Relaxed structures: Zr2NbSi2

In Zr2NbSi2, one Nb atom in 6 was replaced by Mn or W. All runs used one cell of 30 atoms, in which the atoms and the lattice relaxed.

Zr2NbSi2 (P4/mbm), relaxed in r2SCAN+rVV10:
{"group": "P4/mbm", "cell": {"a": 6.872, "c": 3.735}, "sites": [["Nb", "2b", 0, 0, 0.5], ["Si", "4h", 0.1244, 0.3756, 0.5], ["Zr", "4g", 0.1756, 0.6756, 0]]}

Mn substituting for Nb in Zr2NbSi2 (P4/mbm), 1 in 6, spin-polarized, relaxed in r2SCAN:
{"group": "P4/m", "cell": {"a": 6.863, "c": 11.275}, "sites": [["Mn", "1a", 0, 0, 0], ["Nb", "1c", 0.5, 0.5, 0], ["Nb", "2g", 0, 0, 0.335], ["Nb", "2h", 0.5, 0.5, 0.3323], ["Si", "4j", 0.123, 0.3753, 0], ["Si", "8l", 0.1247, 0.3751, 0.333], ["Zr", "4k", 0.1756, 0.6755, 0.5], ["Zr", "8l", 0.1767, 0.6738, 0.1667]]}

Mn substituting for Nb in Zr2NbSi2 (P4/mbm), 1 in 6, spin-polarized, relaxed in PBEsol:
{"group": "P4/m", "cell": {"a": 6.803, "c": 11.147}, "sites": [["Mn", "1a", 0, 0, 0], ["Nb", "1c", 0.5, 0.5, 0], ["Nb", "2g", 0, 0, 0.3343], ["Nb", "2h", 0.5, 0.5, 0.3326], ["Si", "4j", 0.1217, 0.3707, 0], ["Si", "8l", 0.1253, 0.3748, 0.3328], ["Zr", "4k", 0.1753, 0.6756, 0.5], ["Zr", "8l", 0.1757, 0.6746, 0.1664]]}

Mn substituting for Nb in Zr2NbSi2 (P4/mbm), 1 in 6, spin-polarized, relaxed in r2SCAN+rVV10:
{"group": "P4/m", "cell": {"a": 6.851, "c": 11.242}, "sites": [["Mn", "1a", 0, 0, 0], ["Nb", "1c", 0.5, 0.5, 0], ["Nb", "2g", 0, 0, 0.3349], ["Nb", "2h", 0.5, 0.5, 0.3324], ["Si", "4j", 0.1229, 0.375, 0], ["Si", "8l", 0.1246, 0.3751, 0.333], ["Zr", "4k", 0.1756, 0.6755, 0.5], ["Zr", "8l", 0.1767, 0.6739, 0.1667]]}

W substituting for Nb in Zr2NbSi2 (P4/mbm), 1 in 6, relaxed in r2SCAN:
{"group": "P4/m", "cell": {"a": 6.85, "c": 11.269}, "sites": [["Nb", "1c", 0.5, 0.5, 0], ["Nb", "2g", 0, 0, 0.3331], ["Nb", "2h", 0.5, 0.5, 0.3332], ["Si", "4j", 0.1236, 0.3726, 0], ["Si", "8l", 0.125, 0.3756, 0.3331], ["W", "1a", 0, 0, 0], ["Zr", "4k", 0.1753, 0.6758, 0.5], ["Zr", "8l", 0.1743, 0.6767, 0.1662]]}

W substituting for Nb in Zr2NbSi2 (P4/mbm), 1 in 6, relaxed in PBEsol:
{"group": "P4/m", "cell": {"a": 6.81, "c": 11.137}, "sites": [["Nb", "1c", 0.5, 0.5, 0], ["Nb", "2g", 0, 0, 0.3329], ["Nb", "2h", 0.5, 0.5, 0.3332], ["Si", "4j", 0.1242, 0.3723, 0], ["Si", "8l", 0.1255, 0.3752, 0.3332], ["W", "1a", 0, 0, 0], ["Zr", "4k", 0.1751, 0.6757, 0.5], ["Zr", "8l", 0.1742, 0.6764, 0.1663]]}

W substituting for Nb in Zr2NbSi2 (P4/mbm), 1 in 6, relaxed in r2SCAN+rVV10:
{"group": "P4/m", "cell": {"a": 6.839, "c": 11.235}, "sites": [["Nb", "1c", 0.5, 0.5, 0], ["Nb", "2g", 0, 0, 0.3331], ["Nb", "2h", 0.5, 0.5, 0.3332], ["Si", "4j", 0.1236, 0.3727, 0], ["Si", "8l", 0.125, 0.3756, 0.3331], ["W", "1a", 0, 0, 0], ["Zr", "4k", 0.1753, 0.6758, 0.5], ["Zr", "8l", 0.1743, 0.6767, 0.1662]]}
